Relaxed structures: CaZn2Sb2

Films of CaZn2Sb2 with (10-11) faces were cut to different thicknesses. Each has the bulk's composition, and bare surfaces. The in-plane lattice was held at the bulk's, and all atoms relaxed.

The (10-11) surface of CaZn2Sb2 (P-3m1), 3.5 Å film, relaxed in PBE (VASP):
5
Lattice="8.724 0.0032 0 -1.1594 4.3425 0 0 0 15.0767" pbc="T T F"
Sb 3.652 3.301 7.062
Zn 0.997 2.592 7.162
Ca 6.403 1.709 7.538
Zn 3.084 0.823 7.914
Sb 0.429 0.115 8.014

The (10-11) surface of CaZn2Sb2 (P-3m1), 6.9 Å film, relaxed in PBE (VASP):
10
Lattice="8.724 0.0032 0 -1.1594 4.3425 0 0 0 18.5306" pbc="T T F"
Sb 0.396 0.106 7.154
Zn 1.159 2.636 7.252
Sb 3.663 3.304 7.547
Ca 6.447 1.721 7.757
Zn 3.165 0.845 8.738
Zn 7.319 4.28 9.792
Ca 4.037 3.404 10.774
Sb 6.821 1.821 10.984
Zn 0.601 2.486 11.278
Sb 2.523 0.674 11.377

The (10-11) surface of CaZn2Sb2 (P-3m1), 10.4 Å film, relaxed in PBE (VASP):
15
Lattice="8.724 0.0032 0 -1.1594 4.3425 0 0 0 21.9845" pbc="T T F"
Sb 0.415 0.111 7.122
Zn 1.18 2.641 7.22
Sb 3.684 3.31 7.598
Ca 6.48 1.73 7.681
Zn 3.292 0.879 8.73
Zn 0.028 0.007 9.821
Sb 6.943 1.854 10.763
Ca 4.081 3.416 10.992
Sb 2.379 0.635 11.221
Zn 0.57 2.478 12.164
Zn 6.029 1.61 13.254
Ca 2.842 0.759 14.303
Sb 4.479 3.522 14.387
Zn 6.982 4.19 14.764
Sb 0.182 2.375 14.862
